Relaxed structures: Ti3SnO

In Ti3SnO, a fraction x of the Ti atoms was replaced by V. Every composition used one cell of 10 atoms with 6 of these sites, and the atoms and the lattice relaxed.

Ti3SnO (Cmcm), relaxed in PBEsol (GPAW):
{"group": "Cmcm", "cell": {"a": 3.115, "b": 11.119, "c": 8.393}, "sites": [["O", "4a", 0, 0, 0], ["Sn", "4c", 0, 0.2563, 0.25], ["Ti", "4c", 0, 0.0281, 0.75], ["Ti", "8f", 0, 0.38, 0.5362]]}

Ti5VSn2O2 (Amm2), relaxed in PBEsol (GPAW):
{"group": "Amm2", "cell": {"a": 8.121, "b": 3.106, "c": 11.407}, "sites": [["O", "4c", 0.2522, 0, 0], ["Sn", "2a", 0, 0, 0.2604], ["Sn", "2b", 0.5, 0, 0.7356], ["Ti", "2a", 0, 0, 0.9698], ["Ti", "4c", 0.2106, 0, 0.6168], ["Ti", "4c", 0.3032, 0, 0.3852], ["V", "2b", 0.5, 0, 0.0304]]}

TiV2SnO (Cmcm), relaxed in PBEsol (GPAW):
{"group": "Cmcm", "cell": {"a": 3.306, "b": 10.502, "c": 7.969}, "sites": [["O", "4a", 0, 0, 0], ["Sn", "4c", 0, 0.2506, 0.25], ["Ti", "4c", 0, 0.0313, 0.75], ["V", "8f", 0, 0.3917, 0.5401]]}

TiV5Sn2O2 (Amm2), relaxed in PBEsol (GPAW):
{"group": "Amm2", "cell": {"a": 7.921, "b": 3.265, "c": 10.513}, "sites": [["O", "4c", 0.2476, 0, 0.9994], ["Sn", "2a", 0, 0, 0.2558], ["Sn", "2b", 0.5, 0, 0.7472], ["Ti", "2b", 0.5, 0, 0.028], ["V", "2a", 0, 0, 0.9754], ["V", "4c", 0.2032, 0, 0.6071], ["V", "4c", 0.2884, 0, 0.3903]]}
